Crystal record: RuRh4Ti5 (P4/mmm)

RuRh4Ti5 was built from RuRh4Al5 (P4/mmm) by replacing Al by Ti.

The geometry is from r2SCAN (our DFT code, 500 eV cutoff) under symmetry constraints. Single-point runs followed with PBEsol+SOC (VASP). Values from the hybrid HSEsol (our DFT code) and the machine-learned potential SevenNet-0 follow a separate relaxation.

Computing times, on virtual CPUs of a shared Intel Xeon server
Method | k-points | One run
r2SCAN (our DFT code) | 10×10×2 | 1.9 min on 1 CPU
PBEsol+SOC (VASP) | 10×10×2 | not given
r2SCAN+rVV10 (our DFT code) | 10×10×2 | 70 s on 1 CPU
HSEsol (our DFT code) | 10×10×2 | 1.8 min on 6 CPUs
SevenNet-0 | n/a | under 1 s on 1 CPU
One run is the wall time to compute the 10-atom cell from scratch, at fixed geometry with those k-points, plus any analysis of its bands, orbitals and charges, which differs between methods.

HSEsol tends to make a metal's bands too wide and its moments too large, so a GGA is often nearer to measurement. HSEsol is HSE06's screened hybrid on PBEsol in place of PBE. The density of states is a broadened average over interpolated bands, and can be 20% or more from the value at the Fermi level itself.

data_RuRh4Ti5
_symmetry_space_group_name_H-M 'P4/mmm'
_symmetry_Int_Tables_number 123
_cell_length_a 3.13
_cell_length_b 3.13
_cell_length_c 14.976
_cell_angle_alpha 90
_cell_angle_beta 90
_cell_angle_gamma 90
loop_
_atom_site_label
_atom_site_fract_x
_atom_site_fract_y
_atom_site_fract_z
Ti1 0.5 0.5 0.5
Ti2 0.5 0.5 0.0994
Ti3 0.5 0.5 0.3009
Ru1 0 0 0
Rh1 0 0 0.2014
Rh2 0 0 0.4003

Property | Method and value
Formation energy (eV/atom) | r2SCAN gives −0.794, SevenNet-0 gives −0.799
Volume per atom (Å³) | r2SCAN gives 14.67, HSEsol gives 14.20, SevenNet-0 gives 15.01
Bulk modulus (GPa) | SevenNet-0 gives 182
Density of states at E_F (states/eV per atom) | r2SCAN gives 1.10, HSEsol gives 0.75, PBEsol+SOC gives 1.20
Highest phonon at Γ (cm⁻¹) | r2SCAN gives 299, SevenNet-0 gives 219

It has no band gap in r2SCAN, and the states at the Fermi level are mainly Ti d and Rh d. It has none in HSEsol either.

At 0 K, r2SCAN finds no imaginary vibration at the zone centre, though PBEsol in our DFT code finds it unstable against strain.